Relaxed structures: NiH

Films of NiH with (001) faces were cut to different thicknesses. Each has the bulk's composition, and bare surfaces. The in-plane lattice was held at the bulk's, and all atoms relaxed.

The (001) surface of NiH (Fm-3m), 5.5 Å film, relaxed in PBEsol (VASP):
6
Lattice="2.5952 0 0 0 2.5952 0 0 0 16.6702" pbc="T T F"
H 0 0 6.332
Ni 1.298 1.298 6.579
Ni 0 0 8.335
H 1.298 1.298 8.335
Ni 1.298 1.298 10.091
H 0 0 10.338

The (001) surface of NiH (Fm-3m), 7.3 Å film, relaxed in PBEsol (VASP):
8
Lattice="2.5952 0 0 0 2.5952 0 0 0 18.5053" pbc="T T F"
H 0 0 6.324
Ni 1.298 1.298 6.581
Ni 0 0 8.34
H 1.298 1.298 8.346
H 0 0 10.159
Ni 1.298 1.298 10.165
Ni 0 0 11.924
H 1.298 1.298 12.181

The (001) surface of NiH (Fm-3m), 9.2 Å film, relaxed in PBEsol (VASP):
10
Lattice="2.5952 0 0 0 2.5952 0 0 0 20.3404" pbc="T T F"
H 0 0 6.32
Ni 1.298 1.298 6.577
Ni 0 0 8.34
H 1.298 1.298 8.331
H 0 0 10.17
Ni 1.298 1.298 10.17
Ni 0 0 12
H 1.298 1.298 12.01
Ni 1.298 1.298 13.763
H 0 0 14.021

The (001) surface of NiH (Fm-3m), 11.0 Å film, relaxed in PBEsol (VASP):
12
Lattice="2.5952 0 0 0 2.5952 0 0 0 22.1755" pbc="T T F"
H 0 0 6.325
Ni 1.298 1.298 6.579
Ni 0 0 8.339
H 1.298 1.298 8.33
H 0 0 10.154
Ni 1.298 1.298 10.171
Ni 0 0 12.005
H 1.298 1.298 12.021
H 0 0 13.845
Ni 1.298 1.298 13.836
Ni 0 0 15.597
H 1.298 1.298 15.851
